Relaxed structures: Ni2CuAl

Films of Ni2CuAl with (110) faces were cut to different thicknesses. Each has the bulk's composition, and bare surfaces. Indices refer to the conventional cell of the ordered crystal (Pmm2). The in-plane lattice was held at the bulk's, and all atoms relaxed.

The (110) surface of Ni2CuAl (Pmm2), 4.2 Å film, relaxed in PBEsol (GPAW):
8
Lattice="5.0338 0 0 0 4.3355 0 0 0 15.0807" pbc="T T F"
Al 2.484 2.773 6.345
Cu 3.797 0.582 6.481
Ni 1.285 0.605 6.617
Ni 5.019 2.729 6.576
Ni 5.019 1.24 8.504
Ni 1.285 3.363 8.463
Cu 3.797 3.387 8.6
Al 2.484 1.195 8.736

The (110) surface of Ni2CuAl (Pmm2), 6.2 Å film, relaxed in PBEsol (GPAW):
12
Lattice="5.0338 0 0 0 4.3355 0 0 0 17.1615" pbc="T T F"
Al 2.475 2.762 6.316
Cu 3.808 0.559 6.479
Ni 1.269 0.565 6.612
Ni 5.033 2.696 6.606
Al 2.491 1.2 8.581
Ni 5.008 1.2 8.581
Ni 1.284 3.368 8.581
Cu 3.798 3.368 8.581
Ni 1.269 1.836 10.549
Ni 5.033 4.04 10.556
Cu 3.808 1.842 10.683
Al 2.475 3.974 10.845

The (110) surface of Ni2CuAl (Pmm2), 8.3 Å film, relaxed in PBEsol (GPAW):
16
Lattice="5.0338 0 0 0 4.3355 0 0 0 19.2422" pbc="T T F"
Al 2.479 2.739 6.302
Cu 3.812 0.531 6.485
Ni 1.269 0.533 6.613
Ni 0.006 2.662 6.614
Al 2.477 1.209 8.56
Ni 5.011 1.172 8.599
Ni 1.273 3.344 8.591
Cu 3.808 3.357 8.58
Ni 5.011 3.997 10.643
Ni 1.273 1.825 10.651
Cu 3.808 1.811 10.662
Al 2.477 3.959 10.682
Ni 1.269 0.3 12.63
Ni 0.006 2.507 12.628
Cu 3.812 0.302 12.758
Al 2.479 2.43 12.94
